Relaxed structures: Ga3AlP4

In Ga3AlP4, one P atom in 16 (next to 1 Al and 3 Ga) was replaced by N, Si or Sb. All runs used one cell of 32 atoms, in which the atoms and the lattice relaxed.

Ga3AlP4 (I212121), relaxed in r2SCAN+SOC:
{"group": "I2_12_12_1", "cell": {"a": 5.461, "b": 5.462, "c": 21.816}, "sites": [["Al", "4c", 0, 0.25, 0.6874], ["Ga", "4c", 0, 0.25, 0.1873], ["Ga", "4c", 0, 0.25, 0.4376], ["Ga", "4c", 0, 0.25, 0.9378], ["P", "4a", 0.2496, 0.5, 0.25], ["P", "4b", 0.25, 0.4995, 0.5], ["P", "8d", 0.2498, 0.0003, 0.8752]]}

Ga3AlP4 (I212121), relaxed in HSE06:
{"group": "I2_12_12_1", "cell": {"a": 5.467, "b": 5.469, "c": 21.876}, "sites": [["Al", "4c", 0, 0.25, 0.6875], ["Ga", "4c", 0, 0.25, 0.1874], ["Ga", "4c", 0, 0.25, 0.4375], ["Ga", "4c", 0, 0.25, 0.9376], ["P", "4a", 0.2496, 0.5, 0.75], ["P", "4b", 0.25, 0.4998, 0.5], ["P", "8d", 0.2496, 0.0001, 0.625]]}

N substituting for P (next to 1 Al and 3 Ga) in Ga3AlP4 (I212121), 1 in 16, relaxed in r2SCAN:
32
Lattice="-5.4073 -5.4058 0.0005 5.403 -5.4015 0.0023 2.7033 -2.7035 10.7535" pbc="T T T"
P -1.358 -8.037 0.073
P -3.997 -5.417 0.056
P 1.274 -5.404 0.073
P -1.343 -2.767 0.056
Ga 2.689 -4.044 1.344
Al 0.009 -1.364 1.352
Ga -2.552 -4.209 1.509
Al -0.198 -6.563 1.553
P 1.343 -8.098 2.673
N -1.335 -5.426 2.667
P 4.048 -5.403 2.694
P 1.355 -2.704 2.701
Ga -2.55 -6.608 3.862
Ga -0.15 -4.209 3.858
Ga 0.007 -9.449 4.035
Ga 2.692 -6.765 4.04
P 1.411 -10.816 5.315
P 4.062 -8.171 5.315
P -1.358 -8.048 5.32
P 1.288 -5.397 5.32
Ga 2.703 -9.46 6.714
Ga -0.003 -6.755 6.719
Ga 5.462 -6.812 6.659
Ga 2.649 -4 6.663
P 4.055 -5.408 7.96
P 4.054 -10.803 8.083
P 1.353 -8.109 8.055
P 6.758 -8.102 8.156
Al -0.013 -9.48 9.383
Ga 2.724 -6.745 9.381
Ga 2.736 -12.114 9.5
Al 5.366 -9.485 9.503

N substituting for P (next to 1 Al and 3 Ga) in Ga3AlP4 (I212121), 1 in 16, relaxed in PBEsol:
32
Lattice="-5.3969 -5.3954 0.0005 5.3936 -5.3921 0.0014 2.6977 -2.6979 10.7226" pbc="T T T"
P -1.353 -8.022 0.074
P -3.986 -5.404 0.057
P 1.268 -5.393 0.074
P -1.34 -2.769 0.057
Ga 2.684 -4.037 1.34
Al 0.01 -1.362 1.349
Ga -2.544 -4.205 1.509
Al -0.2 -6.549 1.552
P 1.343 -8.083 2.659
N -1.337 -5.411 2.664
P 4.039 -5.392 2.687
P 1.355 -2.7 2.7
Ga -2.544 -6.592 3.849
Ga -0.153 -4.202 3.844
Ga 0.007 -9.431 4.022
Ga 2.687 -6.752 4.029
P 1.409 -10.797 5.298
P 4.057 -8.157 5.298
P -1.356 -8.03 5.303
P 1.282 -5.385 5.303
Ga 5.456 -6.804 6.638
Ga 2.639 -3.988 6.64
Ga 2.698 -9.442 6.693
Ga -0.002 -6.743 6.7
P 4.045 -5.399 7.924
P 1.352 -8.093 8.032
P 4.046 -10.783 8.056
P 6.748 -8.086 8.139
Ga 2.722 -6.73 9.35
Al -0.016 -9.466 9.352
Ga 2.735 -12.089 9.476
Al 5.356 -9.469 9.48

N substituting for P (next to 1 Al and 3 Ga) in Ga3AlP4 (I212121), 1 in 16, relaxed in HSE06:
32
Lattice="-5.4113 -5.4099 0.0005 5.4076 -5.4062 0.0026 2.7059 -2.7062 10.7808" pbc="T T T"
P -1.358 -8.037 0.074
P -3.998 -5.424 0.057
P 1.273 -5.412 0.075
P -1.344 -2.767 0.058
Ga 2.692 -4.047 1.346
Al 0.01 -1.365 1.354
Ga -2.55 -4.215 1.514
Al -0.2 -6.566 1.558
P 1.343 -8.104 2.676
N -1.336 -5.429 2.674
P 4.055 -5.408 2.698
P 1.354 -2.705 2.706
Ga -2.549 -6.611 3.866
Ga -0.152 -4.215 3.864
Ga 0.008 -9.456 4.045
Ga 2.694 -6.771 4.047
P 1.415 -10.827 5.328
P 4.066 -8.179 5.327
P -1.361 -8.053 5.333
P 1.289 -5.401 5.332
Ga 2.706 -9.469 6.734
Ga -0.002 -6.761 6.736
Ga 5.467 -6.819 6.677
Ga 2.65 -4.002 6.682
P 4.061 -5.411 7.982
P 4.06 -10.811 8.107
P 1.352 -8.117 8.079
P 6.761 -8.11 8.181
Al -0.013 -9.489 9.408
Ga 2.727 -6.75 9.406
Ga 2.739 -12.124 9.529
Al 5.371 -9.494 9.531

Si substituting for P (next to 1 Al and 3 Ga) in Ga3AlP4 (I212121), 1 in 16, relaxed in r2SCAN:
32
Lattice="-5.4596 -5.4588 -0.0002 5.4368 -5.436 0.0015 2.7202 -2.7193 11.0324" pbc="T T T"
Al 0.01 -6.832 1.311
Ga -2.726 -4.097 1.331
Ga 2.714 -4.076 1.397
Al 0 -1.362 1.388
P 1.348 -8.169 2.771
Si -1.377 -5.45 2.785
P 4.073 -5.44 2.767
P 1.358 -2.718 2.779
Ga -0.022 -9.535 4.139
Ga 2.711 -6.802 4.143
Ga -2.737 -6.816 4.177
Ga -0.006 -4.086 4.171
P 1.319 -10.893 5.536
P -1.378 -8.191 5.536
P 4.073 -8.145 5.535
P 1.365 -5.443 5.535
Ga 2.7 -9.523 6.888
Ga -0.009 -6.815 6.892
Ga 5.416 -6.781 6.911
Ga 2.733 -4.098 6.906
P 1.356 -2.724 8.237
P 1.348 -8.168 8.283
P -1.378 -5.451 8.262
P 4.073 -5.436 8.303
Ga 2.686 -12.266 9.616
Al 5.439 -9.513 9.62
Al -0.019 -9.529 9.662
Ga 2.708 -6.802 9.658
P 1.34 -10.919 11.015
P -1.4 -8.165 11.018
P 4.095 -8.157 11.015
P 1.348 -5.424 11.018

Si substituting for P (next to 1 Al and 3 Ga) in Ga3AlP4 (I212121), 1 in 16, relaxed in PBEsol:
32
Lattice="-5.4493 -5.4492 -0.0002 5.4216 -5.4214 0.0023 2.7133 -2.7129 11.009" pbc="T T T"
Al 0.007 -6.817 1.309
Ga -2.722 -4.088 1.328
Ga 2.705 -4.065 1.396
Al 0 -1.36 1.386
P 1.344 -8.152 2.767
Si -1.378 -5.437 2.782
P 4.059 -5.426 2.764
P 1.356 -2.712 2.779
Ga -0.026 -9.514 4.129
Ga 2.701 -6.787 4.135
Ga -2.734 -6.804 4.169
Ga -0.006 -4.075 4.161
P 1.31 -10.869 5.524
P -1.377 -8.175 5.524
P 4.061 -8.125 5.523
P 1.359 -5.431 5.523
Ga 2.69 -9.501 6.87
Ga -0.011 -6.8 6.877
Ga 5.399 -6.761 6.897
Ga 2.728 -4.091 6.889
P -1.379 -5.442 8.243
P 1.353 -2.718 8.213
P 1.344 -8.149 8.265
P 4.061 -5.424 8.289
Ga 2.673 -12.239 9.592
Al -0.022 -9.508 9.644
Al 5.422 -9.489 9.597
Ga 2.699 -6.787 9.638
P 1.333 -10.899 10.994
P -1.402 -8.144 10.996
P 4.084 -8.135 10.994
P 1.342 -5.413 10.996

Sb substituting for P (next to 1 Al and 3 Ga) in Ga3AlP4 (I212121), 1 in 16, relaxed in r2SCAN:
32
Lattice="-5.5056 -5.5043 -0.0003 5.5052 -5.5038 -0.0002 2.7526 -2.7514 10.9851" pbc="T T T"
Al 0.106 -6.984 1.248
Ga -2.843 -4.035 1.269
Ga 2.758 -4.131 1.384
Al -0.004 -1.369 1.377
Sb -1.373 -5.512 2.746
P 1.377 -8.254 2.751
P 4.128 -5.504 2.75
P 1.376 -2.749 2.758
Ga -0.004 -9.634 4.115
Ga 2.755 -6.876 4.12
Ga -2.842 -6.967 4.243
Ga 0.086 -4.039 4.237
P 1.335 -11 5.529
P -1.368 -8.293 5.529
P 4.124 -8.217 5.529
P 1.41 -5.51 5.528
Ga 2.75 -9.63 6.865
Ga 0.001 -6.881 6.869
Ga 5.469 -6.843 6.899
Ga 2.787 -4.163 6.893
P 1.377 -8.256 8.243
P -1.381 -5.505 8.227
P 1.375 -2.755 8.172
P 4.126 -5.501 8.299
Ga 2.725 -12.412 9.55
Al 0.008 -9.621 9.628
Al 5.527 -9.611 9.554
Ga 2.742 -6.887 9.624
P 1.38 -11.05 10.945
P 4.172 -8.253 10.945
P -1.414 -8.246 10.949
P 1.372 -5.465 10.949

Sb substituting for P (next to 1 Al and 3 Ga) in Ga3AlP4 (I212121), 1 in 16, relaxed in PBEsol:
32
Lattice="-5.4943 -5.4932 -0.0002 5.4935 -5.4924 0.0001 2.747 -2.746 10.9544" pbc="T T T"
Al 0.11 -6.973 1.241
Ga -2.84 -4.024 1.265
Ga 2.752 -4.121 1.383
Al -0.004 -1.366 1.374
P 1.376 -8.237 2.748
Sb -1.371 -5.502 2.737
P 4.117 -5.492 2.745
P 1.375 -2.744 2.751
Ga -0.004 -9.614 4.103
Ga 2.749 -6.862 4.11
Ga -2.838 -6.954 4.235
Ga 0.086 -4.031 4.226
P 1.33 -10.976 5.514
P -1.363 -8.277 5.514
P 4.115 -8.2 5.514
P 1.407 -5.5 5.513
Ga 2.745 -9.611 6.844
Ga 0 -6.866 6.85
Ga 5.454 -6.827 6.88
Ga 2.785 -4.158 6.873
P 1.374 -2.749 8.14
P 1.376 -8.238 8.218
P -1.381 -5.495 8.204
P 4.116 -5.49 8.281
Ga 2.716 -12.39 9.52
Al 5.517 -9.59 9.524
Al 0.009 -9.599 9.604
Ga 2.734 -6.875 9.599
P 1.376 -11.033 10.914
P -1.413 -8.225 10.919
P 4.166 -8.232 10.914
P 1.369 -5.455 10.919

Sb substituting for P (next to 1 Al and 3 Ga) in Ga3AlP4 (I212121), 1 in 16, relaxed in r2SCAN+SOC:
32
Lattice="-5.5053 -5.5039 -0.0003 5.5048 -5.5035 -0.0002 2.7525 -2.7512 10.9846" pbc="T T T"
Al 0.106 -6.983 1.249
Ga -2.843 -4.035 1.269
Ga 2.758 -4.13 1.384
Al -0.004 -1.369 1.377
Sb -1.373 -5.511 2.746
P 1.377 -8.253 2.751
P 4.127 -5.504 2.75
P 1.376 -2.749 2.758
Ga -0.004 -9.633 4.115
Ga 2.755 -6.875 4.119
Ga -2.842 -6.966 4.242
Ga 0.086 -4.039 4.237
P 1.335 -11 5.529
P -1.368 -8.292 5.528
P 4.124 -8.217 5.529
P 1.41 -5.509 5.528
Ga 2.75 -9.629 6.864
Ga 0.001 -6.88 6.868
Ga 5.468 -6.843 6.899
Ga 2.787 -4.163 6.893
P 1.377 -8.255 8.243
P -1.381 -5.505 8.226
P 1.375 -2.755 8.172
P 4.126 -5.5 8.299
Ga 2.725 -12.411 9.55
Al 0.008 -9.62 9.627
Al 5.527 -9.61 9.553
Ga 2.742 -6.886 9.623
P 1.38 -11.049 10.945
P 4.172 -8.253 10.944
P -1.414 -8.245 10.949
P 1.372 -5.465 10.949

Sb substituting for P (next to 1 Al and 3 Ga) in Ga3AlP4 (I212121), 1 in 16, relaxed in HSE06:
32
Lattice="-5.5109 -5.5097 -0.0003 5.5106 -5.5095 -0.0004 2.7552 -2.754 11.0139" pbc="T T T"
Al 0.105 -6.99 1.251
Ga -2.846 -4.04 1.271
Ga 2.761 -4.135 1.386
Al -0.004 -1.371 1.379
Sb -1.372 -5.517 2.75
P 1.376 -8.261 2.755
P 4.134 -5.511 2.754
P 1.375 -2.751 2.761
Ga -0.004 -9.644 4.125
Ga 2.758 -6.882 4.127
Ga -2.845 -6.973 4.25
Ga 0.086 -4.044 4.247
P 1.338 -11.011 5.543
P -1.371 -8.301 5.542
P 4.126 -8.225 5.543
P 1.413 -5.515 5.542
Ga 2.753 -9.639 6.886
Ga 0 -6.887 6.887
Ga 5.474 -6.851 6.917
Ga 2.79 -4.167 6.914
P 1.375 -2.759 8.198
P 1.376 -8.265 8.268
P -1.38 -5.509 8.252
P 4.133 -5.505 8.323
Ga 2.728 -12.424 9.578
Al 5.533 -9.62 9.581
Al 0.008 -9.63 9.654
Ga 2.744 -6.894 9.651
P 1.381 -11.057 10.974
P -1.416 -8.258 10.979
P 4.176 -8.265 10.974
P 1.373 -5.467 10.978
